SrB2O3F2 (P31m)

SrB2O3F2 was modelled from PbB2O3F2 (P31m) by replacing Pb by Sr.

Method
Structure relaxed by r2SCAN+rVV10 in the program VASP. Also run on that structure: the hybrid HSE06 (VASP). Relaxed separately: rev-vdW-DF2 (VASP).

Computing times, on virtual CPUs of a shared AMD EPYC server
Method | k-points | One run
r2SCAN+rVV10 (VASP) | 7×7×6 | not given
rev-vdW-DF2 (VASP) | 7×7×6 | not given
SCAN (GPAW) | 7×7×6 | 2.9 min on 2 CPUs
SCAN+rVV10 (VASP) | 7×7×6 | not given
M05 (VASP) | 4×4×3 | not given
HSE06 (VASP) | 4×4×4 | not given
RPA@r2SCAN (VASP) | n/a | not given
HSE06+BSE (VASP) | 5×5×4 | not given
One run is the wall time to compute the 8-atom cell from scratch, at fixed geometry with those k-points, plus any analysis of its bands, orbitals and charges, which differs between methods. Semilocal runs correct the energies, forces and stresses of HSE06 (VASP) for a coarse k-mesh, and a single run's time leaves them out. The time of a method with +BSE in its name includes its semilocal bands and screening, but not the run whose gap it borrows. The RPA's time for a cell covers about twenty starts of its program, on the primitive cell and several k-meshes, which count as one run.

The HSE06 k-mesh is coarse, which can put its gap about 0.05 eV off.

Structure
The crystal is trigonal (P31m). Its primitive cell in JSON:
{"lattice_angstrom": [[4.4464, 0.0, 0.0], [-2.2232, 3.8507, 0.0], [0.0, 0.0, 4.531]], "species": ["B", "B", "O", "O", "O", "F", "F", "Sr"], "fractional": [[0.3333, 0.6667, 0.453], [0.6667, 0.3333, 0.453], [0.3815, 0.0, 0.3699], [0.0, 0.3815, 0.3699], [0.6185, 0.6185, 0.3699], [0.3333, 0.6667, 0.7957], [0.6667, 0.3333, 0.7957], [0.0, 0.0, 0.9464]]}

B has 1 F at 1.55 and 3 O at 1.44 Å.

Stability
The RPA's numerical error is about 5 meV per atom in a crystal with a clear gap and 15 in one without, or at times three times that, so it doesn't resolve smaller differences. In RPA@r2SCAN (VASP), at the r2SCAN+rVV10 geometry, this crystal's formation energy from the elements is −3.192 eV/atom.

Properties
Band gap (eV): r2SCAN+rVV10 gives 8.24, HSE06 gives 9.42, rev-vdW-DF2 gives 7.22
Formation energy (eV/atom): r2SCAN+rVV10 gives −3.262, rev-vdW-DF2 gives −3.123
Volume per atom (Å³): r2SCAN+rVV10 gives 9.70, rev-vdW-DF2 gives 9.89
Harmonic-mean electron mass (m_e): r2SCAN+rVV10 gives 0.502, HSE06 gives 0.496, rev-vdW-DF2 gives 0.507

In r2SCAN+rVV10 the gap is indirect; the valence edge is mainly O p; the conduction edge is mainly Sr s, O s and F s. Excitons were added by the Bethe-Salpeter equation (HSE06+BSE, in VASP), on PBEsol bands moved rigidly to the gap of HSE06. The equation's k-mesh and limited bands can put its refractive index 5% off, or 10% near the absorption edge. HSE06's gap is often 1 to 3 eV too narrow in a wide-gap crystal, and about 1 eV in a thin film, which puts the excitons too low by as much, and an index up to 15% too high. In HSE06+BSE, the mean refractive index at 589 nm is 1.72.